Crystal record: NaLiY2S4 (C2/m)

The starting structure is that of LiYS2 (R-3m), with half of the Li replaced by Na in one ordered arrangement.

We optimised the atoms and lattice with plane-wave PBEsol in GPAW, keeping the symmetry. For comparison we relaxed it with the machine-learned potential PET-OMat-S.

Computing times, on virtual CPUs of a shared Intel Xeon server
Method | k-points | One run
PBEsol (GPAW) | 7×7×4 | 4.6 min on 2 CPUs
r2SCAN (GPAW) | 7×7×4 | 8.9 min on 8 CPUs
PET-OMat-S | n/a | under 1 s on 1 CPU
One run is the wall time to compute the 8-atom cell from scratch, at fixed geometry with those k-points, plus any analysis of its bands, orbitals and charges, which differs between methods.

The formation energy's elemental references include the S8 molecule.

The crystal is monoclinic (C2/m). Its primitive cell in fractional coordinates:
a, b, c = 6.716, 6.716, 6.76 Å; α, β, γ = 99.5°, 99.5°, 33.76°
Li 0 0 0.5
Na 0.5 0.5 0
S 0.6279 0.6279 0.384
S 0.3721 0.3721 0.616
S 0.133 0.133 0.8711
S 0.867 0.867 0.1289
Y 0.7532 0.7532 0.7497
Y 0.2468 0.2468 0.2503

Na has 6 S at 2.82 to 2.83 Å; Li has 6 S at 2.75 to 2.78 Å; Y has 6 S at 2.70 to 2.73 Å.

Property | PBEsol | PET-OMat-S
Formation energy (eV/atom) | −1.911 | −1.866
Bulk modulus (GPa) | 50 | 46
Shear modulus (GPa) | 32 | 28

At 0 K, PBEsol finds no imaginary vibration at the zone centre.